Relaxed structures: Zn3InAlO6

One point defect at a time was put into Zn3InAlO6: O vacancy (site 3 of 6); O vacancy (site 6 of 6); O interstitial. The perfect cell has 33 atoms. Its lattice was held, and the atoms relaxed.

Zn3InAlO6 (R3m), relaxed in PBEsol:
{"group": "R3m", "cell": {"a": 3.25, "c": 41.287}, "sites": [["Al", "3a", 0, 0, 0.1369], ["In", "3a", 0, 0, 0.0017], ["O", "3a", 0, 0, 0.0913], ["O", "3a", 0, 0, 0.1826], ["O", "3a", 0, 0, 0.3083], ["O", "3a", 0, 0, 0.6951], ["O", "3a", 0, 0, 0.8037], ["O", "3a", 0, 0, 0.9124], ["Zn", "3a", 0, 0, 0.2609], ["Zn", "3a", 0, 0, 0.7424], ["Zn", "3a", 0, 0, 0.8647]]}

A neutral O vacancy (site 3 of 6) in Zn3InAlO6 (R3m), 33-atom cell, relaxed in PBEsol:
32
Lattice="0 -5.6283 0 -4.8743 -2.8142 0 1.6248 -0.9381 -13.7622" pbc="T T T"
O -3.239 -5.634 -12.735
O -0.01 -5.634 -12.715
O -1.625 -2.802 -12.715
Zn -3.246 -5.63 -10.765
Zn -0.003 -5.63 -10.716
Zn -1.624 -2.811 -10.716
O -3.249 -3.757 -10.152
O 0.004 -3.75 -10.152
O -1.628 -6.564 -10.142
Zn -1.851 -6.436 -8.162
Zn -3.25 -4.014 -8.168
Zn 0.226 -3.621 -8.168
O 0.001 -5.627 -7.592
O -1.625 -2.816 -7.592
Al 0 -5.628 -5.756
Al -1.625 -2.815 -5.756
O -1.692 -6.528 -5.717
O -3.25 -3.829 -5.715
O 0.066 -3.714 -5.715
Al -3.25 -5.628 -5.449
O 0 -5.628 -3.857
O -1.625 -2.814 -3.857
O -3.249 -5.628 -3.651
Zn -1.578 -6.593 -3.099
Zn -0.047 -3.779 -3.099
Zn -3.25 -3.698 -3.099
O -1.608 -6.576 -1.173
O -0.017 -3.761 -1.173
O -3.25 -3.733 -1.173
In -3.246 -5.63 -0.069
In 0 -5.624 -0.023
In -1.628 -2.816 -0.023

A neutral O vacancy (site 3 of 6) in Zn3InAlO6 (R3m), 33-atom cell, relaxed in r2SCAN:
32
Lattice="0 -5.6269 0 -4.873 -2.8134 0 1.6243 -0.9378 -13.7609" pbc="T T T"
O -3.238 -5.633 -12.739
O -0.011 -5.633 -12.72
O -1.624 -2.801 -12.72
Zn -3.244 -5.629 -10.768
Zn -0.003 -5.629 -10.717
Zn -1.624 -2.81 -10.717
O -3.248 -3.755 -10.154
O 0.003 -3.75 -10.154
O -1.626 -6.564 -10.143
Zn -1.853 -6.433 -8.162
Zn -3.249 -4.014 -8.168
Zn 0.227 -3.619 -8.168
O 0.001 -5.626 -7.582
O -1.625 -2.815 -7.582
Al 0 -5.626 -5.754
Al -1.624 -2.814 -5.754
O -1.695 -6.524 -5.711
O -3.249 -3.832 -5.709
O 0.07 -3.71 -5.709
Al -3.249 -5.627 -5.437
O 0 -5.627 -3.861
O -1.625 -2.813 -3.861
O -3.249 -5.627 -3.649
Zn -1.576 -6.593 -3.1
Zn -0.049 -3.779 -3.101
Zn -3.249 -3.695 -3.101
O -1.607 -6.575 -1.173
O -0.017 -3.761 -1.173
O -3.249 -3.732 -1.173
In -3.245 -5.629 -0.071
In 0 -5.623 -0.023
In -1.628 -2.815 -0.023

A neutral O vacancy (site 6 of 6) in Zn3InAlO6 (R3m), 33-atom cell, relaxed in PBEsol:
32
Lattice="0 -5.6283 0 -4.8743 -2.8142 0 1.6248 -0.9381 -13.7622" pbc="T T T"
O 0 -5.629 -12.705
O -1.625 -2.814 -12.705
Zn -3.25 -5.628 -11.025
Zn 0 -5.628 -10.742
Zn -1.625 -2.814 -10.742
O -1.667 -6.542 -10.186
O -3.25 -3.8 -10.186
O 0.041 -3.728 -10.186
Zn -1.642 -6.557 -8.207
Zn -3.249 -3.771 -8.207
Zn 0.016 -3.743 -8.207
O 0 -5.629 -7.563
O -1.625 -2.814 -7.563
O -3.25 -5.628 -7.531
O -1.622 -6.568 -5.656
Al 0 -5.629 -5.658
O -0.003 -3.755 -5.656
O -3.249 -3.748 -5.656
Al -1.624 -2.814 -5.658
Al -3.25 -5.628 -5.645
O -3.252 -5.627 -3.757
O 0 -5.631 -3.76
O -1.623 -2.813 -3.76
Zn -1.625 -6.566 -3.104
Zn -0.002 -3.756 -3.104
Zn -3.247 -3.748 -3.104
O -1.647 -6.554 -1.136
O 0 -3.779 -1.136
O -3.226 -3.739 -1.136
In -3.287 -5.607 -0.009
In -1.586 -2.792 -0.006
In 0 -0.044 -0.006

A neutral O vacancy (site 6 of 6) in Zn3InAlO6 (R3m), 33-atom cell, relaxed in r2SCAN:
32
Lattice="0 -5.6269 0 -4.873 -2.8134 0 1.6243 -0.9378 -13.7609" pbc="T T T"
O 0 -5.627 -12.706
O -1.624 -2.813 -12.706
Zn -3.249 -5.627 -11.034
Zn 0 -5.627 -10.739
Zn -1.624 -2.813 -10.739
O -1.667 -6.54 -10.182
O -3.249 -3.8 -10.182
O 0.042 -3.727 -10.182
Zn -1.642 -6.555 -8.202
Zn -3.249 -3.771 -8.202
Zn 0.017 -3.742 -8.202
O 0 -5.627 -7.556
O -1.624 -2.813 -7.556
O -3.249 -5.627 -7.523
O -1.622 -6.566 -5.656
Al 0 -5.627 -5.657
O -0.003 -3.754 -5.656
O -3.248 -3.747 -5.656
Al -1.624 -2.813 -5.657
Al -3.249 -5.627 -5.644
O -3.251 -5.626 -3.762
O 0 -5.629 -3.765
O -1.622 -2.812 -3.765
Zn -1.625 -6.564 -3.107
Zn -0.002 -3.755 -3.107
Zn -3.246 -3.747 -3.107
O -1.645 -6.553 -1.136
O 0 -3.776 -1.136
O -3.227 -3.739 -1.136
In -3.285 -5.606 -0.01
In -1.587 -2.792 -0.008
In 0 -0.043 -0.008

A neutral O interstitial in Zn3InAlO6 (R3m), 33-atom cell, relaxed in PBEsol:
34
Lattice="0 -5.6283 0 -4.8743 -2.8142 0 1.6248 -0.9381 -13.7622" pbc="T T T"
In -3.25 -9.345 -13.723
O -0.077 -5.549 -12.831
O -1.546 -2.734 -12.831
O -3.25 -5.658 -12.742
Zn -0.216 -5.534 -10.904
Zn -1.406 -2.719 -10.905
O -3.248 -8.921 -10.755
Zn -3.249 -5.95 -10.838
O -1.563 -6.606 -10.103
O -0.06 -3.792 -10.102
O -3.248 -4.346 -9.747
Zn -1.618 -6.558 -8.153
Zn -0.009 -3.74 -8.152
Zn -3.248 -3.764 -7.93
O -0.025 -5.605 -7.483
O -1.601 -2.79 -7.479
O -3.25 -5.71 -7.45
O -1.618 -6.57 -5.584
Al -3.25 -5.655 -5.597
Al -0.014 -5.619 -5.616
O -3.248 -3.759 -5.646
O -0.011 -3.75 -5.585
Al -1.614 -2.806 -5.603
O 0.012 -5.626 -3.761
O -3.249 -5.619 -3.732
O -1.638 -2.815 -3.732
Zn -1.607 -6.556 -3.133
Zn -0.004 -3.762 -3.132
Zn -3.264 -3.744 -3.118
O -1.568 -6.504 -1.202
O 0 -3.758 -1.198
O -3.306 -3.69 -1.192
In -3.254 -5.587 -0.19
In -1.618 -2.771 -0.19

A neutral O interstitial in Zn3InAlO6 (R3m), 33-atom cell, relaxed in r2SCAN:
34
Lattice="0 -5.6269 0 -4.873 -2.8134 0 1.6243 -0.9378 -13.7609" pbc="T T T"
In -3.249 -9.34 -13.725
O -0.078 -5.546 -12.831
O -1.546 -2.732 -12.831
O -3.249 -5.655 -12.745
Zn -0.218 -5.545 -10.9
Zn -1.406 -2.732 -10.9
O -3.249 -8.935 -10.767
Zn -3.249 -5.95 -10.838
O -1.568 -6.616 -10.1
O -0.057 -3.803 -10.099
O -3.251 -4.349 -9.739
Zn -1.619 -6.553 -8.148
Zn -0.006 -3.736 -8.147
Zn -3.246 -3.756 -7.924
O -0.025 -5.601 -7.476
O -1.599 -2.787 -7.471
O -3.248 -5.702 -7.441
O -1.617 -6.566 -5.584
Al -3.249 -5.65 -5.595
Al -0.014 -5.615 -5.616
O -3.246 -3.754 -5.644
O -0.01 -3.747 -5.585
Al -1.612 -2.802 -5.601
O 0.012 -5.622 -3.767
O -3.248 -5.616 -3.738
O -1.636 -2.812 -3.737
Zn -1.606 -6.552 -3.136
Zn -0.003 -3.76 -3.135
Zn -3.263 -3.74 -3.123
O -1.569 -6.501 -1.202
O 0 -3.754 -1.198
O -3.305 -3.688 -1.194
In -3.253 -5.584 -0.19
In -1.619 -2.769 -0.191
